Relaxed structures: Pt3B2

Films of Pt3B2 with (10-10) faces were cut to different thicknesses. Each has the bulk's composition, and bare surfaces. The in-plane lattice was held at the bulk's, and all atoms relaxed.

Pt3B2 (R-3c), relaxed in r2SCAN+SOC:
{"group": "R-3c", "cell": {"a": 5.914, "c": 12.136}, "sites": [["B", "12c", 0, 0, 0.1517], ["Pt", "18e", 0, 0.3255, 0.25]]}

The (10-10) surface of Pt3B2 (R-3c), 3.4 Å film, relaxed in r2SCAN:
20
Lattice="5.9111 0 0 0 12.1767 0 0 0 14.789" pbc="T T F"
Pt 0.843 5.803 6.092
Pt 5.069 11.892 6.092
Pt 1.633 1.173 6.787
Pt 4.278 7.261 6.787
B 2.868 5.737 6.852
B 3.043 11.825 6.852
B 0.295 4.035 6.966
B 5.616 10.123 6.966
Pt 2.3 3.714 7.096
Pt 3.611 9.803 7.096
Pt 5.256 2.374 7.693
Pt 0.655 8.462 7.693
B 3.251 2.054 7.823
B 2.661 8.142 7.823
B 5.824 0.352 7.937
B 0.087 6.44 7.937
Pt 4.589 4.916 8.002
Pt 1.323 11.004 8.002
Pt 3.798 0.285 8.697
Pt 2.113 6.373 8.697

The (10-10) surface of Pt3B2 (R-3c), 3.4 Å film, relaxed in PBEsol:
20
Lattice="5.9123 0 0 0 11.9798 0 0 0 14.789" pbc="T T F"
Pt 0.854 5.759 6.074
Pt 5.058 11.749 6.074
Pt 1.593 1.162 6.761
B 2.862 5.683 6.847
Pt 4.319 7.152 6.761
B 3.05 11.673 6.847
B 0.269 4.018 6.993
B 5.644 10.008 6.993
Pt 2.272 3.67 7.132
Pt 3.64 9.659 7.132
Pt 5.228 2.32 7.657
Pt 0.684 8.31 7.657
B 3.225 1.972 7.796
B 2.688 7.962 7.796
B 5.818 0.307 7.942
B 0.094 6.297 7.942
Pt 4.549 4.828 8.028
Pt 1.363 10.818 8.028
Pt 3.81 0.23 8.715
Pt 2.102 6.22 8.715

The (10-10) surface of Pt3B2 (R-3c), 3.4 Å film, relaxed in r2SCAN+SOC:
20
Lattice="5.9142 0 0 0 12.1374 0 0 0 14.789" pbc="T T F"
Pt 0.82 5.793 6.129
Pt 5.094 11.862 6.129
Pt 1.624 1.176 6.81
B 2.883 5.715 6.799
Pt 4.29 7.244 6.81
B 3.031 11.783 6.799
B 0.288 3.995 6.942
B 5.627 10.064 6.942
Pt 2.292 3.71 7.085
Pt 3.622 9.778 7.085
Pt 5.249 2.359 7.704
Pt 0.665 8.428 7.704
B 3.245 2.074 7.847
B 2.67 8.142 7.847
B 5.841 0.354 7.99
Pt 4.581 4.893 7.979
B 0.074 6.423 7.99
Pt 1.333 10.962 7.979
Pt 3.777 0.275 8.66
Pt 2.137 6.344 8.66

The (10-10) surface of Pt3B2 (R-3c), 5.1 Å film, relaxed in r2SCAN:
30
Lattice="5.9111 0 0 0 12.1767 0 0 0 16.4955" pbc="T T F"
Pt 4.746 0.261 6.537
Pt 2.073 1.111 6.543
B 3.834 2.24 6.484
Pt 1.165 6.349 6.537
Pt 3.838 7.199 6.543
B 2.078 8.329 6.484
Pt 5.791 2.878 6.779
Pt 0.12 8.967 6.779
Pt 2.498 3.809 6.858
Pt 3.413 9.897 6.858
B 2.814 5.769 7.616
B 3.097 11.857 7.616
B 0.339 0.979 7.686
B 5.572 7.067 7.686
Pt 4.858 5.074 8.248
Pt 1.053 11.162 8.248
B 5.572 3.08 8.809
B 0.339 9.168 8.809
B 2.814 4.378 8.879
B 3.097 10.467 8.879
Pt 3.413 0.25 9.638
Pt 2.498 6.339 9.638
Pt 0.12 1.181 9.716
Pt 5.791 7.269 9.716
B 2.078 1.819 10.012
Pt 3.838 2.948 9.952
Pt 1.165 3.798 9.959
B 3.834 7.907 10.012
Pt 2.073 9.036 9.952
Pt 4.746 9.887 9.959

The (10-10) surface of Pt3B2 (R-3c), 5.1 Å film, relaxed in PBEsol:
30
Lattice="5.9123 0 0 0 11.9798 0 0 0 16.4955" pbc="T T F"
Pt 4.778 0.243 6.548
Pt 2.092 1.099 6.531
B 3.867 2.205 6.482
Pt 1.135 6.233 6.548
Pt 3.821 7.089 6.531
B 2.045 8.195 6.482
Pt 5.821 2.847 6.774
Pt 2.513 3.762 6.839
Pt 0.091 8.837 6.774
Pt 3.399 9.752 6.839
B 2.79 5.709 7.641
B 3.122 11.699 7.641
B 0.368 0.98 7.695
B 5.544 6.969 7.695
Pt 4.834 4.992 8.248
Pt 1.078 10.982 8.248
B 5.544 3.014 8.801
B 0.368 9.004 8.801
B 2.79 4.274 8.855
B 3.122 10.264 8.855
Pt 3.399 0.231 9.657
Pt 0.091 1.146 9.721
Pt 2.513 6.221 9.657
Pt 5.821 7.136 9.721
Pt 1.135 3.75 9.948
Pt 4.778 9.74 9.948
B 2.045 1.788 10.014
Pt 3.821 2.894 9.964
B 3.867 7.778 10.014
Pt 2.092 8.884 9.964

The (10-10) surface of Pt3B2 (R-3c), 5.1 Å film, relaxed in r2SCAN+SOC:
30
Lattice="5.9142 0 0 0 12.1374 0 0 0 16.4955" pbc="T T F"
Pt 4.747 0.27 6.537
Pt 2.077 1.116 6.549
B 3.837 2.246 6.476
Pt 1.168 6.339 6.537
Pt 3.837 7.185 6.549
B 2.077 8.315 6.476
Pt 5.799 2.871 6.773
Pt 2.49 3.806 6.846
Pt 0.115 8.94 6.773
Pt 3.424 9.875 6.846
B 2.809 5.759 7.625
B 3.105 11.827 7.625
B 0.341 0.978 7.69
B 5.573 7.046 7.69
Pt 4.854 5.057 8.248
Pt 1.06 11.126 8.248
B 5.573 3.068 8.805
B 0.341 9.137 8.805
B 2.809 4.356 8.87
B 3.105 10.425 8.87
Pt 3.424 0.239 9.649
Pt 2.49 6.308 9.649
Pt 0.115 1.175 9.723
Pt 5.799 7.244 9.723
Pt 3.837 2.93 9.946
Pt 2.077 8.998 9.946
B 2.077 1.8 10.02
Pt 1.168 3.776 9.958
B 3.837 7.868 10.02
Pt 4.747 9.844 9.958

The (10-10) surface of Pt3B2 (R-3c), 6.8 Å film, relaxed in r2SCAN:
40
Lattice="5.9111 0 0 0 12.1767 0 0 0 18.2019" pbc="T T F"
Pt 1.562 1.015 6.269
Pt 4.349 7.103 6.269
B 3.201 2.142 6.755
Pt 5.183 2.754 6.757
Pt 0.728 5.363 6.757
B 2.71 5.976 6.755
B 2.71 8.23 6.755
Pt 0.728 8.843 6.757
Pt 5.183 11.452 6.757
B 3.201 12.065 6.755
B 0.019 1.015 7.679
B 5.892 7.103 7.679
Pt 1.966 3.138 8.147
Pt 3.945 4.98 8.147
Pt 3.945 9.226 8.147
Pt 1.966 11.068 8.147
B 0 4.059 8.295
B 0 10.147 8.295
Pt 3.871 1.015 8.587
Pt 2.04 7.103 8.587
Pt 0.916 1.015 9.615
Pt 4.995 7.103 9.615
B 2.956 4.059 9.907
B 2.956 10.147 9.907
Pt 4.922 3.138 10.055
Pt 0.99 4.98 10.055
Pt 0.99 9.226 10.055
Pt 4.922 11.068 10.055
B 2.975 1.015 10.523
B 2.937 7.103 10.523
B 0.246 2.142 11.447
Pt 2.227 2.754 11.445
Pt 3.684 5.363 11.445
B 5.665 5.976 11.447
B 5.665 8.23 11.447
Pt 3.684 8.843 11.445
Pt 2.227 11.452 11.445
B 0.246 12.065 11.447
Pt 4.517 1.015 11.933
Pt 1.394 7.103 11.933

The (10-10) surface of Pt3B2 (R-3c), 6.8 Å film, relaxed in PBEsol:
40
Lattice="5.9123 0 0 0 11.9798 0 0 0 18.2019" pbc="T T F"
Pt 1.531 0.998 6.277
Pt 4.381 6.988 6.277
B 3.206 2.094 6.744
B 2.706 5.892 6.744
B 2.706 8.084 6.744
B 3.206 11.882 6.744
Pt 5.184 2.724 6.758
Pt 0.728 5.263 6.758
Pt 0.728 8.714 6.758
Pt 5.184 11.253 6.758
B 0.02 0.998 7.71
B 5.892 6.988 7.71
Pt 1.963 3.081 8.14
Pt 3.949 4.906 8.14
Pt 3.949 9.071 8.14
Pt 1.963 10.895 8.14
B 0 3.993 8.324
B 0 9.983 8.324
Pt 3.874 0.998 8.569
Pt 2.038 6.988 8.569
Pt 0.918 0.998 9.633
Pt 4.995 6.988 9.633
B 2.956 3.993 9.878
B 2.956 9.983 9.878
Pt 4.919 3.081 10.061
Pt 0.993 4.906 10.061
Pt 0.993 9.071 10.061
Pt 4.919 10.895 10.061
B 2.977 0.998 10.492
B 2.936 6.988 10.492
Pt 2.228 2.724 11.444
Pt 3.685 5.263 11.444
Pt 3.685 8.714 11.444
Pt 2.228 11.253 11.444
B 0.25 2.094 11.458
B 5.662 5.892 11.458
B 5.662 8.084 11.458
B 0.25 11.882 11.458
Pt 4.487 0.998 11.925
Pt 1.425 6.988 11.925

The (10-10) surface of Pt3B2 (R-3c), 6.8 Å film, relaxed in r2SCAN+SOC:
40
Lattice="5.9142 0 0 0 12.1374 0 0 0 18.2019" pbc="T T F"
Pt 1.555 1.011 6.265
Pt 4.36 7.08 6.265
B 3.209 2.127 6.749
B 2.706 5.965 6.749
B 2.706 8.195 6.749
B 3.209 12.034 6.749
Pt 5.19 2.753 6.757
Pt 0.724 5.339 6.757
Pt 0.724 8.821 6.757
Pt 5.19 11.408 6.757
B 0.023 1.011 7.682
B 5.891 7.08 7.682
Pt 1.966 3.128 8.139
Pt 3.948 4.964 8.139
Pt 3.948 9.197 8.139
Pt 1.966 11.033 8.139
B 0 4.046 8.308
B 0 10.115 8.308
Pt 3.881 1.011 8.581
Pt 2.033 7.08 8.581
Pt 0.924 1.011 9.621
Pt 4.99 7.08 9.621
B 2.957 4.046 9.894
B 2.957 10.115 9.894
Pt 4.923 3.128 10.063
Pt 0.991 4.964 10.063
Pt 0.991 9.197 10.063
Pt 4.923 11.033 10.063
B 2.98 1.011 10.52
B 2.934 7.08 10.52
Pt 2.233 2.753 11.445
Pt 3.681 5.339 11.445
Pt 3.681 8.821 11.445
Pt 2.233 11.408 11.445
B 0.251 2.127 11.453
B 5.663 5.965 11.453
B 5.663 8.195 11.453
B 0.251 12.034 11.453
Pt 4.512 1.011 11.936
Pt 1.403 7.08 11.936
